Relaxed structures: Al3As2Sb

One point defect at a time was put into Al3As2Sb: Al vacancy (site 3 of 6); Al vacancy (site 5 of 6); As vacancy (site 1 of 4). The perfect cell has 24 atoms. Its lattice was held, and the atoms relaxed.

Al3As2Sb (P1), relaxed in PBEsol (VASP):
24
Lattice="-2.3857 -4.1343 6.7464 2.3857 -4.1343 -6.7464 8.341 2.0671 6.7432" pbc="T T T"
Sb 3.587 -2.067 -2.503
Al 0.121 -4.134 -0.058
Al 7.006 -4.134 -0.072
Al 3.622 -6.202 0.129
Al 3.622 -2.067 0.129
As 2.44 -4.135 0.82
As 5.96 -2.067 0.891
Al 2.479 -4.134 3.273
Al 2.479 0 3.273
Al 5.961 -6.201 3.403
Al 9.412 -4.134 3.436
Al 5.961 -2.067 3.403
Al 9.412 0 3.436
As 4.778 -4.134 4.178
Sb 1.202 -2.067 4.243
As 8.297 -2.067 4.226
As 4.778 0 4.178
Al -2.265 -4.134 6.688
Al 4.62 -4.134 6.674
As 0.054 -4.135 7.566
Sb 7.115 -4.134 7.556
As 3.574 -2.067 7.638
Sb 7.115 0 7.556
As 5.912 -2.067 10.973

Al3As2Sb (P1), relaxed in SOGGA (VASP):
24
Lattice="-2.3785 -4.1238 6.728 2.3785 -4.1238 -6.728 8.3187 2.0619 6.7259" pbc="T T T"
Sb 3.577 -2.062 -2.495
Al 0.122 -4.123 -0.059
Al 6.983 -4.123 -0.074
Al 3.615 -6.186 0.132
Al 3.615 -2.062 0.132
As 2.435 -4.124 0.815
As 5.947 -2.062 0.893
Al 2.472 -4.124 3.261
Al 2.472 0 3.261
Al 5.944 -6.185 3.397
Al 9.385 -4.124 3.428
Al 5.944 -2.062 3.397
Al 9.385 0 3.428
As 4.765 -4.124 4.166
Sb 1.198 -2.062 4.233
As 8.274 -2.062 4.216
As 4.765 0 4.166
Al -2.256 -4.123 6.669
Al 4.604 -4.123 6.654
As 0.056 -4.124 7.543
Sb 7.094 -4.123 7.535
Sb 7.094 0.001 7.535
As 3.569 -2.062 7.621
As 5.895 -2.062 10.944

A neutral Al vacancy (site 3 of 6) in Al3As2Sb (P1), 24-atom cell, relaxed in PBEsol (VASP):
23
Lattice="-2.3857 -4.1343 6.7464 2.3857 -4.1343 -6.7464 8.341 2.0671 6.7432" pbc="T T T"
Al 1.162 -2.061 -3.113
Sb 3.624 -2.083 -1.87
Al 0.14 -4.166 -0.074
Al 6.989 -4.125 -0.15
Al 3.553 -6.214 0.128
As 5.87 -2.063 0.684
As 2.5 -0.084 0.747
As 2.473 -4.089 0.756
Al 5.897 -2.062 3.226
Al 2.45 0.095 3.231
Al 2.454 -4.235 3.26
Al 9.42 -4.129 3.414
As 4.793 -4.128 4.143
As 4.771 0.002 4.1
Sb 1.221 -2.065 4.218
As 8.255 -2.074 4.191
Al -2.211 -4.103 6.717
Al 4.623 -4.13 6.656
Sb 7.107 0.004 7.522
As 3.559 -2.054 7.577
Sb 7.138 -4.143 7.709
Al 3.585 -2.065 10.091
As 5.906 -2.043 10.999

A neutral Al vacancy (site 3 of 6) in Al3As2Sb (P1), 24-atom cell, relaxed in SOGGA (VASP):
23
Lattice="-2.3785 -4.1238 6.728 2.3785 -4.1238 -6.728 8.3187 2.0619 6.7259" pbc="T T T"
Al 4.816 -4.011 -3.512
Al 1.167 -2.057 -3.086
Sb 3.611 -2.08 -1.786
Al 6.965 -4.11 -0.153
Al 0.155 -4.163 -0.081
Al 3.54 -6.195 0.133
As 2.488 -4.049 0.736
As 5.823 -2.057 0.665
As 2.512 -0.102 0.732
Al 2.444 -4.245 3.241
Al 5.868 -2.058 3.202
Al 9.397 -4.117 3.407
As 4.775 -4.119 4.132
As 4.754 0.004 4.084
Sb 1.224 -2.06 4.206
As 8.223 -2.068 4.174
Al 4.611 -4.126 6.641
Al -2.192 -4.091 6.697
Sb 7.085 0 7.499
As 3.552 -2.049 7.554
Sb 7.121 -4.133 7.703
Al 3.574 -2.059 10.06
As 5.889 -2.036 10.97

A neutral Al vacancy (site 3 of 6) in Al3As2Sb (P1), 24-atom cell, relaxed in r2SCAN (GPAW):
23
Lattice="-2.3883 -4.1345 6.7506 2.3883 -4.1345 -6.7506 8.3466 2.0673 6.7461" pbc="T T T"
Al 1.136 -2.063 -3.167
Sb 3.625 -2.079 -2.101
Al 0.116 -4.159 -0.07
Al 7.005 -4.122 -0.133
Al 3.59 -6.217 0.112
As 5.945 -2.057 0.74
As 2.41 -4.185 0.814
Al 2.47 -4.194 3.284
Al 5.927 -2.059 3.265
Al 2.472 0.051 3.253
Al 9.429 -4.134 3.423
As 4.79 0.002 4.123
As 4.803 -4.121 4.152
Sb 1.216 -2.065 4.221
As 8.277 -2.077 4.204
Al -2.237 -4.11 6.714
Al 4.616 -4.122 6.657
As 0.063 -4.144 7.544
Sb 7.117 0.004 7.542
As 3.568 -2.048 7.595
Sb 7.12 -4.145 7.672
Al 3.584 -2.061 10.11
As 5.91 -2.049 10.997

A neutral Al vacancy (site 5 of 6) in Al3As2Sb (P1), 24-atom cell, relaxed in PBEsol (VASP):
23
Lattice="-2.3857 -4.1343 6.7464 2.3857 -4.1343 -6.7464 8.341 2.0671 6.7432" pbc="T T T"
Sb 3.581 -2.077 -2.495
Al 0.142 -4.128 -0.14
Al 6.973 -4.094 -0.109
Al 3.66 -6.201 0.128
Al 3.695 -2.067 0.17
As 2.451 -4.135 0.806
As 5.983 -2.08 1.009
Al 2.548 -4.125 3.271
Al 2.586 0 3.276
Al 5.936 -6.211 3.391
Al 9.344 -4.055 3.475
Al 9.344 -0.059 3.491
As 4.827 -4.121 4.158
Sb 1.184 -2.051 4.224
As 8.06 -2.058 4.185
As 4.86 -0.049 4.154
Al 4.584 -4.191 6.649
Al -2.264 -4.129 6.686
As 0.064 -4.132 7.556
Sb 7.099 -4.112 7.586
As 3.615 -2.073 7.615
Sb 7.093 -0.012 7.576
As 5.911 -2.055 10.968

A neutral Al vacancy (site 5 of 6) in Al3As2Sb (P1), 24-atom cell, relaxed in SOGGA (VASP):
23
Lattice="-2.3785 -4.1238 6.728 2.3785 -4.1238 -6.728 8.3187 2.0619 6.7259" pbc="T T T"
Sb 3.573 -2.08 -2.485
Al 0.146 -4.119 -0.155
Al 6.939 -4.064 -0.112
Al 3.714 -2.065 0.178
As 2.448 -4.123 0.793
As 5.981 -2.071 1.071
Al 2.548 -4.12 3.259
Al 2.599 -0.002 3.263
Al 5.908 -6.19 3.381
Al 9.305 -4.032 3.48
Al 9.312 -0.075 3.498
As 4.829 -4.082 4.137
As 4.869 -0.067 4.141
As 7.97 -2.052 4.155
Sb 1.177 -2.043 4.204
Al 4.56 -4.195 6.622
Al -2.253 -4.119 6.669
Al 1.281 -2.062 6.855
As 0.074 -4.127 7.527
Sb 7.074 -4.1 7.568
As 3.619 -2.066 7.591
Sb 7.068 -0.016 7.557
As 5.892 -2.051 10.935

A neutral As vacancy (site 1 of 4) in Al3As2Sb (P1), 24-atom cell, relaxed in PBEsol (VASP):
23
Lattice="-2.3857 -4.1343 6.7464 2.3857 -4.1343 -6.7464 8.341 2.0671 6.7432" pbc="T T T"
Al 6.654 -3.948 -0.056
Al 0.095 -4.062 0.011
Al 4.231 -2.136 0.03
Al 0.169 -0.063 -0.028
Al 3.563 -6.219 0.137
As 2.55 -4.014 0.729
As 2.591 -0.174 0.687
Al 2.466 -0.046 3.125
Al 2.479 -4.091 3.172
Al 9.395 -4.152 3.403
Al 9.441 0.027 3.431
Al 5.933 -2.043 3.981
Sb 1.283 -6.21 4.154
As 4.742 -4.168 4.198
Sb 1.188 -2.06 4.222
As 4.702 0.056 4.188
As 8.348 -2.053 4.272
Al 4.433 -4.269 6.722
Sb 7.083 -4.169 7.534
Sb 6.894 0.06 7.514
As 3.534 -2.07 7.611
Al 3.595 -2.069 10.115
As 5.912 -2.073 10.993

A neutral As vacancy (site 1 of 4) in Al3As2Sb (P1), 24-atom cell, relaxed in SOGGA (VASP):
23
Lattice="-2.3785 -4.1238 6.728 2.3785 -4.1238 -6.728 8.3187 2.0619 6.7259" pbc="T T T"
Al 6.622 -3.934 -0.057
Al 0.096 -4.051 0.012
Al 4.245 -2.118 0.024
Al 0.172 -0.066 -0.023
Al 3.552 -6.196 0.146
As 2.551 -3.985 0.715
As 2.592 -0.18 0.673
Al 2.458 -0.048 3.106
Al 2.475 -4.073 3.154
Al 9.37 -4.146 3.393
Al 9.415 0.029 3.421
Al 5.917 -2.04 4.016
Sb 1.285 -6.191 4.136
As 4.726 -4.164 4.191
Sb 1.185 -2.052 4.216
As 4.685 0.059 4.176
As 8.332 -2.049 4.261
Al 4.398 -4.286 6.708
Sb 7.054 -4.161 7.509
Sb 6.863 0.06 7.488
As 3.532 -2.071 7.588
Al 3.588 -2.065 10.088
As 5.896 -2.069 10.969

A neutral As vacancy (site 1 of 4) in Al3As2Sb (P1), 24-atom cell, relaxed in r2SCAN (GPAW):
23
Lattice="-2.3883 -4.1345 6.7506 2.3883 -4.1345 -6.7506 8.3466 2.0673 6.7461" pbc="T T T"
Al 6.682 -3.961 -0.056
Al 0.092 -4.063 0.01
Al 4.182 -2.162 0.033
Al 0.161 -0.056 -0.036
Al 3.566 -6.231 0.12
As 2.534 -4.049 0.749
As 2.577 -0.165 0.708
Al 2.47 -0.044 3.144
Al 2.478 -4.103 3.191
Al 9.402 -4.145 3.409
Al 9.45 0.024 3.434
Al 5.939 -2.04 3.931
Sb 1.276 -6.216 4.164
As 4.755 -4.156 4.188
Sb 1.187 -2.065 4.214
As 4.716 0.05 4.187
As 8.342 -2.049 4.273
Al 4.481 -4.216 6.713
Sb 7.102 -4.163 7.548
Sb 6.919 0.063 7.53
As 3.525 -2.064 7.618
Al 3.596 -2.069 10.121
As 5.916 -2.072 10.99
